Crystal record: HfZr4Se10 (R-3m)

This crystal was derived from HfZr4O10 (R-3m; itself made from ZrO2 by substitution) by replacing O by Se.

How was it computed?
We optimised the atoms and lattice with plane-wave PBE in Quantum ESPRESSO, keeping the symmetry. For comparison we relaxed it with the machine-learned potential MACE-MPA-0.

Computing times, on virtual CPUs of a shared server
Method | k-points | One run
PBE (Quantum ESPRESSO) | 9×9×9 | 6.6 min on 16 CPUs
MACE-MPA-0 | n/a | under 1 s on 1 CPU
One run is the wall time to compute the 15-atom cell from scratch, at fixed geometry with those k-points, plus any analysis of its bands, orbitals and charges, which differs between methods.

A machine-learned potential finds that this structure, once disturbed, distorts and gains at least 271 meV per atom. The density of states is a broadened average over interpolated bands, and can be 20% or more from the value at the Fermi level itself. The orbitals' densities at the program's own Fermi level add up to more than the PBE density of states. Two such values in three are over 10% too low, and some by half.

Where are the atoms?
The crystal is trigonal, R-3m (No. 166, hexagonal axes), with a = 4.426 Å, c = 62.877 Å. Its sites are Se 6c (0, 0, 0.3513), 6c (0, 0, 0.0480), 6c (0, 0, 0.2484), 6c (0, 0, 0.4481), 6c (0, 0, 0.1517); Zr 6c (0, 0, 0.3999), 6c (0, 0, 0.2001); Hf 3a (0, 0, 0).

What does the calculation predict?
Property | Method and value
Formation energy (eV/atom) | PBE gives −1.011, MACE-MPA-0 gives −1.038
Volume per atom (Å³) | PBE gives 23.70, MACE-MPA-0 gives 23.66
Density of states within 0.4 eV of E_F (states/eV per atom) | PBE gives 0.35

It has no band gap in PBE, and the states at the Fermi level are mainly Se p and Zr d. Local-orbital PBEsol in the program SIESTA has no result, as its cell changes shape by over a third as it relaxes.

What is known of its stability?
At 0 K, MACE-MPA-0 finds it unstable against strain.